Tetragonal Y2SiS from first principles

Y2SiS was derived from Y2SiSe (P4/mmm) by replacing Se by S.

The geometry is from r2SCAN (our DFT code, 500 eV cutoff) under symmetry constraints. Single-point runs followed with RPA@r2SCAN (VASP). Values from the hybrid HSE06 (our DFT code) and PBEsol (our DFT code) follow a separate relaxation.

Computing times, on virtual CPUs of a shared AMD EPYC server
Method | k-points | One run
r2SCAN (our DFT code) | 10×10×7 | 22 s on 1 CPU
r2SCAN (GPAW) | 10×10×7 | not given
PBEsol (our DFT code) | 10×10×7 | 14 s on 1 CPU
r2SCAN+SOC (our DFT code) | 10×10×7 | 47 s on 1 CPU
TM (VASP) | 10×10×7 | not given
HSEsol (our DFT code) | 8×8×6 | 46 s on 2 CPUs
HSE06 (our DFT code) | 8×8×6 | 45 s on 2 CPUs
RPA@r2SCAN (VASP) | n/a | not given
One run is the wall time to compute the 4-atom cell from scratch, at fixed geometry with those k-points, plus any analysis of its bands, orbitals and charges, which differs between methods. The RPA's time for a cell covers about twenty starts of its program, on the primitive cell and several k-meshes, which count as one run.

The formation energy's elemental references include the S8 molecule. The RPA's numerical error is about 5 meV per atom in a crystal with a clear gap and 15 in one without, or at times three times that, so it doesn't resolve smaller differences. The Fermi velocity is from interpolated bands, which at times puts it 10 to 20% too low. HSE06 tends to make a metal's bands too wide and its moments too large, so a GGA is often nearer to measurement. The density of states is a broadened average over interpolated bands, and can be 20% or more from the value at the Fermi level itself.

The crystal is tetragonal (P4/mmm). Its primitive cell in POSCAR format:
Y2SiS
1.0
4.0337 0 0
0 4.0337 0
0 0 5.6946
Si S Y
1 1 2
Direct
0 0 0.5
0.5 0.5 0
0 0 0
0.5 0.5 0.5

Property | r2SCAN | HSE06 | PBEsol | RPA@r2SCAN
Formation energy (eV/atom) | −1.638 | −1.593 | −1.499 | −1.615
Volume per atom (Å³) | 23.16 | 22.98 | 22.18 | n/a
Bulk modulus (GPa) | n/a | 80 | 84 | n/a
Density of states at E_F (states/eV per atom) | 0.17 | 0.13 | 0.20 | n/a
Shear modulus (GPa) | n/a | 54 | 52 | n/a
Debye temperature from elasticity (K) | n/a | 410 | 401 | n/a
Highest phonon at Γ (cm⁻¹) | 306 | 311 | 314 | n/a
Mean Fermi velocity (10⁵ m/s) | 6.0 | n/a | 5.7 | n/a

It has no band gap in r2SCAN, and the states at the Fermi level are mainly Y d and Si p. It has none in HSEsol or HSE06 either.

At 0 K, r2SCAN finds no imaginary vibration at the zone centre.